Relaxed structures: TaS2

The amount of Bi in TaS2 was varied, by putting it in place of one Ta atom in cells of 27 and 12 atoms. In each cell the atoms and the lattice relaxed.

TaS2 (P-3m1), relaxed in vdW-DF-cx (SIESTA):
{"group": "P-3m1", "cell": {"a": 3.336, "c": 5.814}, "sites": [["S", "2d", "1/3", "2/3", 0.2662], ["Ta", "1a", 0, 0, 0]]}

Bi substituting for Ta in TaS2 (P-3m1), 11.1% Bi, relaxed in r2SCAN+D3(BJ) (VASP):
{"group": "R3m", "cell": {"a": 10.389, "c": 17.528}, "sites": [["Bi", "3a", 0, 0, 0.9975], ["S", "9b", 0.0853, 0.5426, 0.5868], ["S", "9b", 0.1095, 0.2191, 0.5763], ["S", "9b", 0.1096, 0.2192, 0.2499], ["S", "9b", 0.2094, 0.4187, 0.7517], ["S", "9b", 0.2166, 0.1083, 0.757], ["S", "9b", 0.2203, 0.4406, 0.08], ["Ta", "3a", 0, 0, 0.3409], ["Ta", "3a", 0, 0, 0.6659], ["Ta", "18c", 0.0244, 0.3537, 0.3323]]}

Bi substituting for Ta in TaS2 (P-3m1), 11.1% Bi, relaxed in PBE+D3(BJ) (VASP):
{"group": "R3m", "cell": {"a": 10.303, "c": 17.09}, "sites": [["Bi", "3a", 0, 0, 0.9965], ["S", "9b", 0.0837, 0.5419, 0.5831], ["S", "9b", 0.1093, 0.2186, 0.5728], ["S", "9b", 0.1097, 0.2194, 0.2451], ["S", "9b", 0.2097, 0.4193, 0.7546], ["S", "9b", 0.2156, 0.1078, 0.7608], ["S", "9b", 0.2202, 0.4405, 0.0822], ["Ta", "3a", 0, 0, 0.3381], ["Ta", "3a", 0, 0, 0.6661], ["Ta", "18c", 0.0248, 0.3529, 0.3323]]}

Bi substituting for Ta in TaS2 (P-3m1), 11.1% Bi, relaxed in vdW-DF-cx (SIESTA):
{"group": "R3m", "cell": {"a": 10.337, "c": 17.175}, "sites": [["Bi", "3a", 0, 0, 0.9968], ["S", "9b", 0.082, 0.541, 0.583], ["S", "9b", 0.1093, 0.2186, 0.5729], ["S", "9b", 0.1095, 0.2191, 0.2458], ["S", "9b", 0.2087, 0.4174, 0.7547], ["S", "9b", 0.2154, 0.1077, 0.7603], ["S", "9b", 0.2201, 0.4402, 0.0819], ["Ta", "3a", 0, 0, 0.3392], ["Ta", "3a", 0, 0, 0.6659], ["Ta", "18c", 0.0253, 0.3534, 0.332]]}

Bi substituting for Ta in TaS2 (P-3m1), 25% Bi, relaxed in r2SCAN+D3(BJ) (VASP):
{"group": "P-3m1", "cell": {"a": 7.163, "c": 5.792}, "sites": [["Bi", "1a", 0, 0, 0], ["S", "2d", "1/3", "2/3", 0.2444], ["S", "6i", 0.1806, 0.3613, 0.7454], ["Ta", "3e", 0, 0.5, 0]]}

Bi substituting for Ta in TaS2 (P-3m1), 25% Bi, relaxed in PBE+D3(BJ) (VASP):
{"group": "P-3m1", "cell": {"a": 7.114, "c": 5.649}, "sites": [["Bi", "1a", 0, 0, 0], ["S", "2d", "1/3", "2/3", 0.2545], ["S", "6i", 0.181, 0.362, 0.7352], ["Ta", "3e", 0, 0.5, 0]]}

Bi substituting for Ta in TaS2 (P-3m1), 25% Bi, relaxed in vdW-DF-cx (SIESTA):
{"group": "P-3m1", "cell": {"a": 7.142, "c": 5.676}, "sites": [["Bi", "1a", 0, 0, 0], ["S", "2d", "1/3", "2/3", 0.7471], ["S", "6i", 0.182, 0.364, 0.265], ["Ta", "3e", 0, 0.5, 0]]}
